Relaxed structures: YLuAu6

A uniaxial stress strained YLuAu6 along [001]. Positive strain is tensile. Indices refer to the conventional cell of the ordered crystal (Pmm2). The atoms and the rest of the lattice relaxed, so that the only stress is the imposed one.

YLuAu6 (Pmm2), relaxed in r2SCAN+SOC:
{"group": "Pmm2", "cell": {"a": 4.971, "b": 6.09, "c": 5.081}, "sites": [["Au", "1b", 0, 0.5, 0.8366], ["Au", "1c", 0.5, 0, 0.1699], ["Au", "2g", 0, 0.2615, 0.3387], ["Au", "2h", 0.5, 0.2479, 0.6593], ["Lu", "1d", 0.5, 0.5, 0.1536], ["Y", "1a", 0, 0, 0.8439]]}

YLuAu6 (Pmm2), -0.75% uniaxial strain along [001], relaxed in r2SCAN:
{"group": "Pmm2", "cell": {"a": 4.994, "b": 6.16, "c": 5.047}, "sites": [["Au", "1b", 0, 0.5, 0.8368], ["Au", "1c", 0.5, 0, 0.1688], ["Au", "2g", 0, 0.262, 0.3377], ["Au", "2h", 0.5, 0.2472, 0.6606], ["Lu", "1d", 0.5, 0.5, 0.1552], ["Y", "1a", 0, 0, 0.8426]]}

YLuAu6 (Pmm2), -0.75% uniaxial strain along [001], relaxed in PBEsol:
{"group": "Pmm2", "cell": {"a": 4.946, "b": 6.039, "c": 5.031}, "sites": [["Au", "1b", 0, 0.5, 0.8353], ["Au", "1c", 0.5, 0, 0.1698], ["Au", "2g", 0, 0.2599, 0.3377], ["Au", "2h", 0.5, 0.2475, 0.6608], ["Lu", "1d", 0.5, 0.5, 0.1554], ["Y", "1a", 0, 0, 0.8426]]}

YLuAu6 (Pmm2), -0.75% uniaxial strain along [001], relaxed in r2SCAN+SOC:
{"group": "Pmm2", "cell": {"a": 4.979, "b": 6.12, "c": 5.043}, "sites": [["Au", "1b", 0, 0.5, 0.8364], ["Au", "1c", 0.5, 0, 0.1697], ["Au", "2g", 0, 0.2623, 0.3384], ["Au", "2h", 0.5, 0.2472, 0.6598], ["Lu", "1d", 0.5, 0.5, 0.1544], ["Y", "1a", 0, 0, 0.8431]]}

YLuAu6 (Pmm2), -0.75% uniaxial strain along [001], relaxed in HSE06:
{"group": "Pmm2", "cell": {"a": 5.0, "b": 6.159, "c": 5.069}, "sites": [["Au", "1b", 0, 0.5, 0.8346], ["Au", "1c", 0.5, 0, 0.1705], ["Au", "2g", 0, 0.2608, 0.3374], ["Au", "2h", 0.5, 0.2467, 0.6609], ["Lu", "1d", 0.5, 0.5, 0.1558], ["Y", "1a", 0, 0, 0.8427]]}

YLuAu6 (Pmm2), +0.75% uniaxial strain along [001], relaxed in r2SCAN:
{"group": "Pmm2", "cell": {"a": 4.974, "b": 6.108, "c": 5.124}, "sites": [["Au", "1b", 0, 0.5, 0.8374], ["Au", "1c", 0.5, 0, 0.1691], ["Au", "2g", 0, 0.2603, 0.3384], ["Au", "2h", 0.5, 0.2485, 0.6595], ["Lu", "1d", 0.5, 0.5, 0.1536], ["Y", "1a", 0, 0, 0.8441]]}

YLuAu6 (Pmm2), +0.75% uniaxial strain along [001], relaxed in PBEsol:
{"group": "Pmm2", "cell": {"a": 4.932, "b": 5.982, "c": 5.107}, "sites": [["Au", "1b", 0, 0.5, 0.8361], ["Au", "1c", 0.5, 0, 0.1695], ["Au", "2g", 0, 0.2585, 0.3388], ["Au", "2h", 0.5, 0.2484, 0.6594], ["Lu", "1d", 0.5, 0.5, 0.1536], ["Y", "1a", 0, 0, 0.8443]]}

YLuAu6 (Pmm2), +0.75% uniaxial strain along [001], relaxed in r2SCAN+SOC:
{"group": "Pmm2", "cell": {"a": 4.961, "b": 6.064, "c": 5.12}, "sites": [["Au", "1b", 0, 0.5, 0.8368], ["Au", "1c", 0.5, 0, 0.1703], ["Au", "2g", 0, 0.2606, 0.339], ["Au", "2h", 0.5, 0.2485, 0.6588], ["Lu", "1d", 0.5, 0.5, 0.1528], ["Y", "1a", 0, 0, 0.8446]]}

YLuAu6 (Pmm2), +0.75% uniaxial strain along [001], relaxed in HSE06:
{"group": "Pmm2", "cell": {"a": 4.986, "b": 6.101, "c": 5.145}, "sites": [["Au", "1b", 0, 0.5, 0.8352], ["Au", "1c", 0.5, 0, 0.1704], ["Au", "2g", 0, 0.2593, 0.3384], ["Au", "2h", 0.5, 0.2477, 0.6596], ["Lu", "1d", 0.5, 0.5, 0.154], ["Y", "1a", 0, 0, 0.8444]]}

YLuAu6 (Pmm2), +1.5% uniaxial strain along [001], relaxed in r2SCAN:
{"group": "Pmm2", "cell": {"a": 4.964, "b": 6.083, "c": 5.162}, "sites": [["Au", "1b", 0, 0.5, 0.8376], ["Au", "1c", 0.5, 0, 0.1694], ["Au", "2g", 0, 0.2595, 0.3388], ["Au", "2h", 0.5, 0.2491, 0.6589], ["Lu", "1d", 0.5, 0.5, 0.1528], ["Y", "1a", 0, 0, 0.8448]]}

YLuAu6 (Pmm2), +1.5% uniaxial strain along [001], relaxed in PBEsol:
{"group": "Pmm2", "cell": {"a": 4.923, "b": 5.959, "c": 5.145}, "sites": [["Au", "1b", 0, 0.5, 0.8363], ["Au", "1c", 0.5, 0, 0.1697], ["Au", "2g", 0, 0.2578, 0.3392], ["Au", "2h", 0.5, 0.2489, 0.6588], ["Lu", "1d", 0.5, 0.5, 0.1528], ["Y", "1a", 0, 0, 0.8451]]}

YLuAu6 (Pmm2), +1.5% uniaxial strain along [001], relaxed in r2SCAN+SOC:
{"group": "Pmm2", "cell": {"a": 4.95, "b": 6.041, "c": 5.158}, "sites": [["Au", "1b", 0, 0.5, 0.8368], ["Au", "1c", 0.5, 0, 0.1708], ["Au", "2g", 0, 0.2598, 0.3392], ["Au", "2h", 0.5, 0.2491, 0.6583], ["Lu", "1d", 0.5, 0.5, 0.152], ["Y", "1a", 0, 0, 0.8453]]}

YLuAu6 (Pmm2), +1.5% uniaxial strain along [001], relaxed in HSE06:
{"group": "Pmm2", "cell": {"a": 4.98, "b": 6.074, "c": 5.184}, "sites": [["Au", "1b", 0, 0.5, 0.8354], ["Au", "1c", 0.5, 0, 0.1705], ["Au", "2g", 0, 0.2586, 0.3389], ["Au", "2h", 0.5, 0.2482, 0.659], ["Lu", "1d", 0.5, 0.5, 0.1531], ["Y", "1a", 0, 0, 0.8453]]}

YLuAu6 (Pmm2), +1.5% uniaxial strain along [001], other dimensions held, relaxed in r2SCAN:
{"group": "Pmm2", "cell": {"a": 4.984, "b": 6.133, "c": 5.162}, "sites": [["Au", "1b", 0, 0.5, 0.8378], ["Au", "1c", 0.5, 0, 0.1693], ["Au", "2g", 0, 0.2604, 0.3387], ["Au", "2h", 0.5, 0.2489, 0.6591], ["Lu", "1d", 0.5, 0.5, 0.1529], ["Y", "1a", 0, 0, 0.8447]]}

YLuAu6 (Pmm2), +1.5% uniaxial strain along [001], other dimensions held, relaxed in PBEsol:
{"group": "Pmm2", "cell": {"a": 4.94, "b": 6.008, "c": 5.145}, "sites": [["Au", "1b", 0, 0.5, 0.836], ["Au", "1c", 0.5, 0, 0.1701], ["Au", "2g", 0, 0.2585, 0.3389], ["Au", "2h", 0.5, 0.2487, 0.6591], ["Lu", "1d", 0.5, 0.5, 0.153], ["Y", "1a", 0, 0, 0.8449]]}

YLuAu6 (Pmm2), +1.5% uniaxial strain along [001], other dimensions held, relaxed in r2SCAN+SOC:
{"group": "Pmm2", "cell": {"a": 4.97, "b": 6.091, "c": 5.158}, "sites": [["Au", "1b", 0, 0.5, 0.8369], ["Au", "1c", 0.5, 0, 0.1708], ["Au", "2g", 0, 0.2608, 0.3391], ["Au", "2h", 0.5, 0.2489, 0.6584], ["Lu", "1d", 0.5, 0.5, 0.1521], ["Y", "1a", 0, 0, 0.8452]]}

YLuAu6 (Pmm2), +1.5% uniaxial strain along [001], other dimensions held, relaxed in HSE06:
{"group": "Pmm2", "cell": {"a": 4.992, "b": 6.132, "c": 5.184}, "sites": [["Au", "1b", 0, 0.5, 0.8349], ["Au", "1c", 0.5, 0, 0.1713], ["Au", "2g", 0, 0.2593, 0.3382], ["Au", "2h", 0.5, 0.2482, 0.6596], ["Lu", "1d", 0.5, 0.5, 0.1535], ["Y", "1a", 0, 0, 0.8448]]}
